Ni3AuAg2 (P-3m1)

Ni3AuAg2 was built from Ni3AuIn2 (P-3m1; itself made from Ni2In by substitution) by replacing In by Ag.

We optimised the atoms and lattice with plane-wave PBE in VASP, keeping the symmetry. For comparison we relaxed it with the machine-learned potential MACE-MPA-0.

Computing times, on virtual CPUs of a shared server
Method | k-points | One run
PBE (VASP) | 10×10×7 | 5.5 min on 1 CPU
MACE-MPA-0 | n/a | under 1 s on 1 CPU
One run is the wall time to compute the 6-atom cell from scratch, at fixed geometry with those k-points, plus any analysis of its bands, orbitals and charges, which differs between methods.

The plasma energy is the unscreened one, from the bands' slopes on the Fermi surface, which was sampled on a fine grid of its own, and not on the k-mesh. It is not the plasmon's energy, which is shifted by transitions between bands. Among metals that have been measured, Drude fits to optical data mostly come within 10% of such values for simple and noble metals. They are up to about 40% lower for transition metals and their compounds, and lower still for strongly correlated ones. The mean over directions is a root mean square. Spin-orbit coupling can matter with Au: in tests on metals with 5d elements, it lowered the plasma energy by 5% typically and 17% at most. The spins were started parallel, and another order may lie lower.

The crystal is trigonal (P-3m1). Its primitive cell in extended XYZ format, in Å:
6
Lattice="4.3226 0 0 -2.1613 3.7435 0 0 0 5.2866" pbc="T T T"
Ni 0 0 0
Ni 2.161 1.248 3.496
Ni 0 2.496 1.79
Ag 2.161 1.248 0.859
Ag 0 2.496 4.427
Au 0 0 2.643

At 0 K, MACE-MPA-0 finds almost no stiffness against one strain. In PBE it is unstable against its elements.

Property | Method and value
Formation energy (eV/atom) | PBE gives 0.214, MACE-MPA-0 gives 0.244
Spin moment per atom (μB) | PBE gives 0.10
Volume per atom (Å³) | PBE gives 14.26, MACE-MPA-0 gives 14.48
Drude plasma energy (mean over directions), in eV | PBE gives 4.33

It has no band gap in PBE, and the states at the Fermi level are mainly Ni d.